Relaxed structures: C5N4

Hydrostatic pressure was applied to C5N4. The atoms and the lattice relaxed at each pressure.

C5N4 (R3c), relaxed in PBEsol+D3(BJ) (VASP):
{"group": "R3c", "cell": {"a": 8.639, "c": 11.204}, "sites": [["C", "6a", 0, 0, 0.1266], ["C", "6a", 0, 0, 0.4946], ["C", "18b", 0.0219, 0.1714, 0.1704], ["N", "6a", 0, 0, 0.3912], ["N", "18b", 0.0261, 0.4019, 0.8709]]}

C5N4 (R3c), relaxed in r2SCAN+D4 (our DFT code):
{"group": "R3c", "cell": {"a": 8.813, "c": 11.427}, "sites": [["C", "6a", 0, 0, 0.1269], ["C", "6a", 0, 0, 0.4974], ["C", "18b", 0.0197, 0.1675, 0.1697], ["N", "6a", 0, 0, 0.397], ["N", "18b", 0.035, 0.4045, 0.8687]]}

C5N4 (R3c), at 0.5 GPa, relaxed in HSE06+D3 (VASP):
{"group": "R3c", "cell": {"a": 8.798, "c": 11.425}, "sites": [["C", "6a", 0, 0, 0.1272], ["C", "6a", 0, 0, 0.498], ["C", "18b", 0.0151, 0.1656, 0.1697], ["N", "6a", 0, 0, 0.3976], ["N", "18b", 0.0283, 0.2954, 0.2015]]}

C5N4 (R3c), at 0.5 GPa, relaxed in rVV10 (our DFT code):
{"group": "R3c", "cell": {"a": 8.607, "c": 11.314}, "sites": [["C", "6a", 0, 0, 0.1271], ["C", "6a", 0, 0, 0.4956], ["C", "18b", 0.0117, 0.1689, 0.1705], ["N", "6a", 0, 0, 0.3934], ["N", "18b", 0.0232, 0.3017, 0.203]]}

C5N4 (R3c), at 0.5 GPa, relaxed in r2SCAN+D3(BJ) (our DFT code):
{"group": "R3c", "cell": {"a": 8.623, "c": 11.28}, "sites": [["C", "6a", 0, 0, 0.1272], ["C", "6a", 0, 0, 0.4961], ["C", "18b", 0.0137, 0.1685, 0.1703], ["N", "6a", 0, 0, 0.3944], ["N", "18b", 0.0261, 0.3005, 0.2026]]}

C5N4 (R3c), at 0.5 GPa, relaxed in PBEsol+D3(BJ) (VASP):
{"group": "R3c", "cell": {"a": 8.479, "c": 11.096}, "sites": [["C", "6a", 0, 0, 0.1267], ["C", "6a", 0, 0, 0.4936], ["C", "18b", 0.0159, 0.1719, 0.1709], ["N", "6a", 0, 0, 0.3893], ["N", "18b", 0.0246, 0.3904, 0.8714]]}

C5N4 (R3c), at 0.5 GPa, relaxed in r2SCAN+D4 (our DFT code):
{"group": "R3c", "cell": {"a": 8.65, "c": 11.3}, "sites": [["C", "6a", 0, 0, 0.1271], ["C", "6a", 0, 0, 0.4963], ["C", "18b", 0.0145, 0.1683, 0.1702], ["N", "6a", 0, 0, 0.3948], ["N", "18b", 0.0274, 0.3001, 0.2025]]}

C5N4 (R3c), at 1 GPa, relaxed in rVV10 (our DFT code):
{"group": "R3c", "cell": {"a": 8.513, "c": 11.232}, "sites": [["C", "6a", 0, 0, 0.1272], ["C", "6a", 0, 0, 0.4949], ["C", "18b", 0.0094, 0.1696, 0.1708], ["N", "6a", 0, 0, 0.392], ["N", "18b", 0.0196, 0.3034, 0.2033]]}

C5N4 (R3c), at 1 GPa, relaxed in r2SCAN+D3(BJ) (our DFT code):
{"group": "R3c", "cell": {"a": 8.519, "c": 11.188}, "sites": [["C", "6a", 0, 0, 0.1273], ["C", "6a", 0, 0, 0.4953], ["C", "18b", 0.0113, 0.1694, 0.1707], ["N", "6a", 0, 0, 0.3928], ["N", "18b", 0.0222, 0.3023, 0.203]]}

C5N4 (R3c), at 1 GPa, relaxed in PBEsol+D3(BJ) (VASP):
{"group": "R3c", "cell": {"a": 8.372, "c": 11.012}, "sites": [["C", "6a", 0, 0, 0.1269], ["C", "6a", 0, 0, 0.4929], ["C", "18b", 0.0126, 0.1726, 0.1713], ["N", "6a", 0, 0, 0.3877], ["N", "18b", 0.0229, 0.3836, 0.8718]]}

C5N4 (R3c), at 1 GPa, relaxed in r2SCAN+D4 (our DFT code):
{"group": "R3c", "cell": {"a": 8.54, "c": 11.205}, "sites": [["C", "6a", 0, 0, 0.1273], ["C", "6a", 0, 0, 0.4954], ["C", "18b", 0.0119, 0.1692, 0.1706], ["N", "6a", 0, 0, 0.3931], ["N", "18b", 0.0231, 0.302, 0.2029]]}

C5N4 (R3c), at 1.5 GPa, relaxed in HSE06+D3 (VASP):
{"group": "R3c", "cell": {"a": 8.566, "c": 11.219}, "sites": [["C", "6a", 0, 0, 0.1274], ["C", "6a", 0, 0, 0.496], ["C", "18b", 0.0102, 0.1676, 0.1705], ["N", "6a", 0, 0, 0.3939], ["N", "18b", 0.0203, 0.2995, 0.2026]]}

C5N4 (R3c), at 1.5 GPa, relaxed in rVV10 (our DFT code):
{"group": "R3c", "cell": {"a": 8.437, "c": 11.162}, "sites": [["C", "6a", 0, 0, 0.1273], ["C", "6a", 0, 0, 0.4943], ["C", "18b", 0.008, 0.1704, 0.1711], ["N", "6a", 0, 0, 0.3908], ["N", "18b", 0.0174, 0.3051, 0.2036]]}

C5N4 (R3c), at 1.5 GPa, relaxed in r2SCAN+D3(BJ) (our DFT code):
{"group": "R3c", "cell": {"a": 8.434, "c": 11.112}, "sites": [["C", "6a", 0, 0, 0.1274], ["C", "6a", 0, 0, 0.4946], ["C", "18b", 0.0096, 0.1702, 0.171], ["N", "6a", 0, 0, 0.3915], ["N", "18b", 0.0194, 0.304, 0.2034]]}

C5N4 (R3c), at 1.5 GPa, relaxed in PBEsol+D3(BJ) (VASP):
{"group": "R3c", "cell": {"a": 8.291, "c": 10.943}, "sites": [["C", "6a", 0, 0, 0.1269], ["C", "6a", 0, 0, 0.4922], ["C", "18b", 0.0107, 0.1732, 0.1715], ["N", "6a", 0, 0, 0.3864], ["N", "18b", 0.0214, 0.3791, 0.8721]]}

C5N4 (R3c), at 1.5 GPa, relaxed in r2SCAN+D4 (our DFT code):
{"group": "R3c", "cell": {"a": 8.454, "c": 11.127}, "sites": [["C", "6a", 0, 0, 0.1274], ["C", "6a", 0, 0, 0.4947], ["C", "18b", 0.0101, 0.17, 0.1709], ["N", "6a", 0, 0, 0.3918], ["N", "18b", 0.0203, 0.3037, 0.2033]]}

C5N4 (R3c), at 2 GPa, relaxed in rVV10 (our DFT code):
{"group": "R3c", "cell": {"a": 8.371, "c": 11.1}, "sites": [["C", "6a", 0, 0, 0.1274], ["C", "6a", 0, 0, 0.4938], ["C", "18b", 0.0067, 0.1711, 0.1713], ["N", "6a", 0, 0, 0.3898], ["N", "18b", 0.0154, 0.3065, 0.2039]]}

C5N4 (R3c), at 2 GPa, relaxed in r2SCAN+D3(BJ) (our DFT code):
{"group": "R3c", "cell": {"a": 8.367, "c": 11.046}, "sites": [["C", "6a", 0, 0, 0.1275], ["C", "6a", 0, 0, 0.494], ["C", "18b", 0.0085, 0.171, 0.1713], ["N", "6a", 0, 0, 0.3903], ["N", "18b", 0.0178, 0.3056, 0.2037]]}

C5N4 (R3c), at 2 GPa, relaxed in PBEsol+D3(BJ) (VASP):
{"group": "R3c", "cell": {"a": 8.222, "c": 10.882}, "sites": [["C", "6a", 0, 0, 0.127], ["C", "6a", 0, 0, 0.4916], ["C", "18b", 0.009, 0.1738, 0.1718], ["N", "6a", 0, 0, 0.3853], ["N", "18b", 0.02, 0.3751, 0.8724]]}

C5N4 (R3c), at 2 GPa, relaxed in r2SCAN+D4 (our DFT code):
{"group": "R3c", "cell": {"a": 8.383, "c": 11.059}, "sites": [["C", "6a", 0, 0, 0.1274], ["C", "6a", 0, 0, 0.4941], ["C", "18b", 0.0088, 0.1708, 0.1712], ["N", "6a", 0, 0, 0.3906], ["N", "18b", 0.0182, 0.3052, 0.2036]]}
